Computed properties of Mg4P6Sb12S (I-43m)

Mg4P6Sb12S was modelled from Mg4P6N12S (I-43m) by replacing N by Sb.

How was it computed?
r2SCAN: meta-GGA DFT (our DFT code), gave the structure
PBEsol: plane-wave DFT (our DFT code), relaxed for itself
MACE-MPA-0: machine-learned potential, relaxed for itself
MS1: meta-GGA DFT (VASP), relaxed for itself

Computing times, on virtual CPUs of a shared Intel Xeon server
Method | k-points | One run
r2SCAN (our DFT code) | 5×5×5 | 3.6 min on 2 CPUs
PBEsol (our DFT code) | 5×5×5 | 1.7 min on 2 CPUs
MS1 (VASP) | 5×5×5 | not given
r2SCAN+D4 (our DFT code) | 5×5×5 | 2.1 min on 6 CPUs
HSE06 (our DFT code) | 5×5×5 | 2.8 min on 16 CPUs
MACE-MPA-0 | n/a | under 1 s on 1 CPU
One run is the wall time to compute the 23-atom cell from scratch, at fixed geometry with those k-points, plus any analysis of its bands, orbitals and charges, which differs between methods.

An atom moved by 0.9 Å as the cell relaxed, so its bonds may not be those that it was built with. A machine-learned potential finds that this structure, once disturbed, distorts and gains at least 130 meV per atom. The formation energy's elemental references include orthorhombic P and the S8 molecule. MS1 is a meta-GGA “made simple”, with one fitted parameter. The density of states is a broadened average over interpolated bands, and can be 20% or more from the value at the Fermi level itself.

Where are the atoms?
The crystal is cubic, I-43m (No. 217), with a = 11.433 Å. Its sites are Sb 24g (0.1254, 0.3417, 0.3417); Mg 8c (0.1246, 0.1246, 0.8754); P 12d (0, 1/4, 1/2); S 2a (0, 0, 0).

What does the calculation predict?
Formation energy (eV/atom): r2SCAN gives 0.142, PBEsol gives 0.195, MACE-MPA-0 gives 0.140, MS1 gives 0.195
Volume per atom (Å³): r2SCAN gives 32.49, PBEsol gives 31.84, MACE-MPA-0 gives 32.27, MS1 gives 32.25
Density of states within 0.4 eV of E_F (states/eV per atom): r2SCAN gives 0.30, PBEsol gives 0.45, MS1 gives 0.37
Highest phonon at Γ (cm⁻¹): r2SCAN gives 348, PBEsol gives 353, MACE-MPA-0 gives 359

It has no band gap in r2SCAN, and the states at the Fermi level are mainly Sb p.

What is known of its stability?
At 0 K, r2SCAN finds it unstable, with imaginary vibration at the zone centre (down to 54i cm⁻¹). In r2SCAN it is unstable against its elements.